Hexagonal Ti4AlGeC2 from first principles

The starting structure is that of Ti2AlC (P6_3/mmc), with 1/2 of the Al replaced by Ge in one ordered arrangement.

How was it computed?
We optimised the atoms and lattice with plane-wave PBE in Quantum ESPRESSO, keeping the symmetry. For comparison we relaxed it with the machine-learned potential PET-OMat-S.

Computing times, on virtual CPUs of a shared server
Method | k-points | One run
PBE (Quantum ESPRESSO) | 15×15×3 | 1.8 min on 8 CPUs
r2SCAN+rVV10 (VASP) | 15×15×3 | not given
PET-OMat-S | n/a | under 1 s on 1 CPU
One run is the wall time to compute the 8-atom cell from scratch, at fixed geometry with those k-points, plus any analysis of its bands, orbitals and charges, which differs between methods.

The density of states is a broadened average over interpolated bands, and can be 20% or more from the value at the Fermi level itself. The formation energy's elemental references include diamond-cubic C. The k-mesh alone can make changes of about 3% in the density of states, so its trend here is hardly resolved.

Where are the atoms?
data_Ti4AlGeC2
_symmetry_space_group_name_H-M 'P-6m2'
_symmetry_Int_Tables_number 187
_cell_length_a 3.078
_cell_length_b 3.078
_cell_length_c 13.365
_cell_angle_alpha 90
_cell_angle_beta 90
_cell_angle_gamma 120
loop_
_atom_site_label
_atom_site_fract_x
_atom_site_fract_y
_atom_site_fract_z
C1 0.3333 0.6667 0.2445
Al1 0.6667 0.3333 0.5
Ti1 0.6667 0.3333 0.1583
Ti2 0 0 0.33
Ge1 0 0 0

What does the calculation predict?
Formation energy (eV/atom): PBE gives −0.805, PET-OMat-S gives −0.787
Volume per atom (Å³): PBE gives 13.71, PET-OMat-S gives 13.72
Bulk modulus (GPa): PET-OMat-S gives 144
Density of states at E_F (states/eV per atom): PBE gives 0.40

It has no band gap in PBE, and the states at the Fermi level are mainly Ti d.

What is known of its stability?
At 0 K, PET-OMat-S finds no imaginary vibration in a supercell of 32 atoms.